Relaxed structures: SrAs

Films of SrAs with (10-10) faces were cut to different thicknesses. Each has the bulk's composition, and bare surfaces. The in-plane lattice was held at the bulk's, and all atoms relaxed.

The (10-10) surface of SrAs (P-62m), 7.1 Å film, relaxed in PBEsol (GPAW):
12
Lattice="8.2462 0 0 0 6.1132 0 0 0 18.0305" pbc="T T F"
As 8.221 1.255 6.646
As 8.221 4.858 6.646
Sr 5.838 3.057 6.732
Sr 2.649 0 6.879
Sr 6.699 0 9.015
As 4.1 1.711 9.015
Sr 1.209 3.057 9.015
As 4.1 4.402 9.015
Sr 2.649 0 11.152
Sr 5.838 3.057 11.299
As 8.221 1.255 11.385
As 8.221 4.858 11.385

The (10-10) surface of SrAs (P-62m), 14.3 Å film, relaxed in PBEsol (GPAW):
24
Lattice="8.2462 0 0 0 6.1132 0 0 0 25.1796" pbc="T T F"
As 8.224 1.256 6.714
Sr 5.886 3.057 6.664
As 8.224 4.857 6.714
Sr 2.634 0 6.886
As 4.117 1.796 8.914
As 4.117 4.317 8.914
Sr 1.176 3.057 9.046
Sr 6.721 0 9.114
Sr 2.805 0 11.228
As 0 1.316 11.473
Sr 5.574 3.057 11.501
As 0 4.797 11.473
As 4.123 1.316 13.707
Sr 1.451 3.057 13.678
As 4.123 4.797 13.707
Sr 6.928 0 13.951
Sr 2.598 0 16.065
Sr 5.299 3.057 16.133
As 8.24 1.796 16.265
As 8.24 4.317 16.265
Sr 6.757 0 18.294
As 4.101 1.256 18.465
Sr 1.763 3.057 18.516
As 4.101 4.857 18.465

The (10-10) surface of SrAs (P-62m), 21.4 Å film, relaxed in PBEsol (GPAW):
36
Lattice="8.2462 0 0 0 6.1132 0 0 0 32.3287" pbc="T T F"
As 8.22 1.256 6.689
Sr 5.879 3.057 6.666
As 8.22 4.857 6.689
Sr 2.63 0 6.9
As 4.117 1.798 8.933
As 4.117 4.315 8.933
Sr 1.173 3.057 9.03
Sr 6.718 0 9.092
Sr 2.814 0 11.256
As 0.003 1.307 11.437
As 0.003 4.807 11.437
Sr 5.578 3.057 11.531
Sr 1.456 3.057 13.66
As 4.124 1.299 13.765
As 4.124 4.814 13.765
Sr 6.952 0 13.938
Sr 2.593 0 16.164
As 0.001 1.802 16.164
Sr 5.338 3.057 16.164
As 0.001 4.311 16.164
Sr 6.952 0 18.391
As 4.124 1.299 18.564
As 4.124 4.814 18.564
Sr 1.456 3.057 18.669
Sr 5.578 3.057 20.798
As 0.003 1.307 20.892
As 0.003 4.807 20.892
Sr 2.814 0 21.072
Sr 6.718 0 23.237
Sr 1.173 3.057 23.299
As 4.117 1.798 23.396
As 4.117 4.315 23.396
Sr 2.63 0 25.428
As 8.22 1.256 25.64
As 8.22 4.857 25.64
Sr 5.879 3.057 25.663
